Computed properties of Y3Fe2B2N3 (I4/mmm)

The starting structure is a calculated one from the Alexandria database (agm002199517).

Structure relaxed by PBEsol in the program Quantum ESPRESSO. Also run on that structure: the hybrid HSE06 (VASP). Relaxed separately: r2SCAN (VASP).

Computing times, on virtual CPUs of a shared Intel Xeon server
Method | k-points | One run
PBEsol (Quantum ESPRESSO) | 9×9×9 | 3.6 min on 8 CPUs
MS1 (VASP) | 9×9×9 | not given
r2SCAN (VASP) | 9×9×9 | not given
HSE06 (VASP) | 5×5×5 | not given
One run is the wall time to compute the 10-atom cell from scratch, at fixed geometry with those k-points, plus any analysis of its bands, orbitals and charges, which differs between methods.

The density of states is a broadened average over interpolated bands, and can be 20% or more from the value at the Fermi level itself. The spins were started parallel.

The crystal is tetragonal (I4/mmm). Its primitive cell in extended XYZ format, in Å:
10
Lattice="0 -3.412 0 -3.412 0 0 1.706 -1.706 -10.1422" pbc="T T T"
B -1.706 -1.706 -6.33
B 0 -3.412 -3.812
N -1.706 -1.706 0
N -1.706 -1.706 -7.818
N 0 -3.412 -2.325
Fe -1.706 -3.412 -5.071
Fe 0 -1.706 -5.071
Y 0 0 0
Y -1.706 -1.706 -2.467
Y 0 -3.412 -7.676

Formation energy (eV/atom): PBEsol gives −1.295, r2SCAN gives −1.304
Spin moment per atom (μB): PBEsol gives 0.24, HSE06 gives 0.30, r2SCAN gives 0.30
Volume per atom (Å³): PBEsol gives 11.81, r2SCAN gives 12.17
Density of states at E_F (states/eV per atom): PBEsol gives 0.25, r2SCAN gives 0.29

It has no band gap in PBEsol.